Relaxed structures: Tl2O2ClBr

In Tl2O2ClBr, one Br atom in 4 was replaced by Se or Te. All runs used one cell of 24 atoms, in which the atoms and the lattice relaxed.

Tl2O2ClBr (Pmm2), relaxed in HSE06+D3 (VASP):
{"group": "Pmm2", "cell": {"a": 3.728, "b": 4.148, "c": 8.644}, "sites": [["Br", "1b", 0, 0.5, 0.476], ["Cl", "1c", 0.5, 0, 0.7905], ["O", "1b", 0, 0.5, 0.0829], ["O", "1c", 0.5, 0, 0.1637], ["Tl", "1a", 0, 0, 0.0007], ["Tl", "1d", 0.5, 0.5, 0.2481]]}

Tl2O2ClBr (Pmm2), relaxed in r2SCAN+D4 (our DFT code):
{"group": "Pmm2", "cell": {"a": 3.737, "b": 4.189, "c": 8.531}, "sites": [["Br", "1a", 0, 0, 0.4831], ["Cl", "1d", 0.5, 0.5, 0.7835], ["O", "1a", 0, 0, 0.0826], ["O", "1d", 0.5, 0.5, 0.1639], ["Tl", "1b", 0, 0.5, 0.9991], ["Tl", "1c", 0.5, 0, 0.2498]]}

Se substituting for Br in Tl2O2ClBr (Pmm2), 1 in 4, spin-polarized, relaxed in HSE06+D3 (VASP):
{"group": "Fmm2", "cell": {"a": 8.277, "b": 14.956, "c": 17.204}, "sites": [["Br", "4a", 0, 0, 0.9894], ["Br", "8c", 0, 0.2462, 0.9896], ["Cl", "16e", 0.2457, 0.1255, 0.644], ["O", "4a", 0, 0, 0.2886], ["O", "4a", 0, 0, 0.7909], ["O", "8c", 0, 0.2469, 0.2922], ["O", "16e", 0.2487, 0.1248, 0.8315], ["Se", "4a", 0, 0, 0.4904], ["Tl", "8b", 0.25, 0.25, 0.2506], ["Tl", "8c", 0, 0.1237, 0.3759], ["Tl", "8c", 0, 0.1255, 0.8737], ["Tl", "8d", 0.2499, 0, 0.7493]]}

Se substituting for Br in Tl2O2ClBr (Pmm2), 1 in 4, spin-polarized, relaxed in rVV10 (our DFT code):
{"group": "Fmm2", "cell": {"a": 8.485, "b": 15.376, "c": 16.53}, "sites": [["Br", "4a", 0, 0, 0.4988], ["Br", "8c", 0, 0.2451, 0.4987], ["Cl", "16e", 0.2403, 0.1247, 0.8685], ["O", "4a", 0, 0, 0.2117], ["O", "4a", 0, 0, 0.7094], ["O", "8c", 0, 0.2466, 0.2087], ["O", "16e", 0.2491, 0.125, 0.6685], ["Se", "4a", 0, 0, 0.9957], ["Tl", "8b", 0.25, 0.25, 0.2537], ["Tl", "8c", 0, 0.1231, 0.118], ["Tl", "8c", 0, 0.1254, 0.6224], ["Tl", "8d", 0.2497, 0, 0.2548]]}

Se substituting for Br in Tl2O2ClBr (Pmm2), 1 in 4, spin-polarized, relaxed in r2SCAN+D3(BJ) (our DFT code):
{"group": "Fmm2", "cell": {"a": 8.346, "b": 15.003, "c": 16.856}, "sites": [["Br", "4a", 0, 0, 0.506], ["Br", "8c", 0, 0.2458, 0.5059], ["Cl", "16e", 0.2435, 0.1254, 0.8608], ["O", "4a", 0, 0, 0.2117], ["O", "4a", 0, 0, 0.7092], ["O", "8c", 0, 0.2468, 0.208], ["O", "16e", 0.2489, 0.1248, 0.6685], ["Se", "4a", 0, 0, 0.0044], ["Tl", "8b", 0.25, 0.25, 0.2506], ["Tl", "8c", 0, 0.1235, 0.1222], ["Tl", "8c", 0, 0.1254, 0.6252], ["Tl", "8d", 0.2499, 0, 0.252]]}

Se substituting for Br in Tl2O2ClBr (Pmm2), 1 in 4, spin-polarized, relaxed in r2SCAN+D4 (our DFT code):
{"group": "Fmm2", "cell": {"a": 8.348, "b": 15.008, "c": 16.959}, "sites": [["Br", "4a", 0, 0, 0.5069], ["Br", "8c", 0, 0.2459, 0.5068], ["Cl", "16e", 0.2438, 0.1254, 0.8598], ["O", "4a", 0, 0, 0.2116], ["O", "4a", 0, 0, 0.7091], ["O", "8c", 0, 0.2468, 0.2079], ["O", "16e", 0.2488, 0.1248, 0.6685], ["Se", "4a", 0, 0, 0.0056], ["Tl", "8b", 0.25, 0.25, 0.2503], ["Tl", "8c", 0, 0.1235, 0.1227], ["Tl", "8c", 0, 0.1254, 0.6255], ["Tl", "8d", 0.25, 0, 0.2516]]}

Te substituting for Br in Tl2O2ClBr (Pmm2), 1 in 4, spin-polarized, relaxed in HSE06+D3 (VASP):
{"group": "Fmm2", "cell": {"a": 8.268, "b": 15.043, "c": 17.353}, "sites": [["Br", "4a", 0, 0, 0.5123], ["Br", "8c", 0, 0.2419, 0.5115], ["Cl", "16e", 0.2443, 0.1257, 0.855], ["O", "4a", 0, 0, 0.2116], ["O", "4a", 0, 0, 0.7097], ["O", "8c", 0, 0.2455, 0.2076], ["O", "16e", 0.2477, 0.1251, 0.67], ["Te", "4a", 0, 0, 0.0013], ["Tl", "8b", 0.25, 0.25, 0.2491], ["Tl", "8c", 0, 0.1248, 0.1245], ["Tl", "8c", 0, 0.1252, 0.6276], ["Tl", "8d", 0.2495, 0, 0.2503]]}

Te substituting for Br in Tl2O2ClBr (Pmm2), 1 in 4, spin-polarized, relaxed in rVV10 (our DFT code):
{"group": "Fmm2", "cell": {"a": 8.473, "b": 15.479, "c": 16.729}, "sites": [["Br", "4a", 0, 0, 0.5014], ["Br", "8c", 0, 0.2413, 0.5], ["Cl", "16e", 0.2411, 0.1248, 0.8671], ["O", "4a", 0, 0, 0.2113], ["O", "4a", 0, 0, 0.7103], ["O", "8c", 0, 0.2456, 0.2084], ["O", "16e", 0.2482, 0.1253, 0.6701], ["Te", "4a", 0, 0, 0.9883], ["Tl", "8b", 0.25, 0.25, 0.2533], ["Tl", "8c", 0, 0.125, 0.1187], ["Tl", "8c", 0, 0.1251, 0.6238], ["Tl", "8d", 0.2486, 0, 0.2538]]}

Te substituting for Br in Tl2O2ClBr (Pmm2), 1 in 4, spin-polarized, relaxed in r2SCAN+D3(BJ) (our DFT code):
{"group": "Fmm2", "cell": {"a": 8.335, "b": 15.104, "c": 17.021}, "sites": [["Br", "4a", 0, 0, 0.508], ["Br", "8c", 0, 0.2416, 0.507], ["Cl", "16e", 0.2429, 0.1256, 0.8596], ["O", "4a", 0, 0, 0.2118], ["O", "4a", 0, 0, 0.7099], ["O", "8c", 0, 0.2455, 0.2076], ["O", "16e", 0.2479, 0.1251, 0.67], ["Te", "4a", 0, 0, 0.9965], ["Tl", "8b", 0.25, 0.25, 0.2503], ["Tl", "8c", 0, 0.1248, 0.1227], ["Tl", "8c", 0, 0.1251, 0.6266], ["Tl", "8d", 0.2491, 0, 0.2514]]}

Te substituting for Br in Tl2O2ClBr (Pmm2), 1 in 4, spin-polarized, relaxed in r2SCAN+D4 (our DFT code):
{"group": "Fmm2", "cell": {"a": 8.334, "b": 15.108, "c": 17.133}, "sites": [["Br", "4a", 0, 0, 0.5091], ["Br", "8c", 0, 0.2416, 0.5081], ["Cl", "16e", 0.2437, 0.1257, 0.8586], ["O", "4a", 0, 0, 0.2116], ["O", "4a", 0, 0, 0.7098], ["O", "8c", 0, 0.2456, 0.2075], ["O", "16e", 0.2479, 0.1251, 0.6701], ["Te", "4a", 0, 0, 0.9974], ["Tl", "8b", 0.25, 0.25, 0.2499], ["Tl", "8c", 0, 0.1248, 0.1231], ["Tl", "8c", 0, 0.1251, 0.6269], ["Tl", "8d", 0.2491, 0, 0.2511]]}
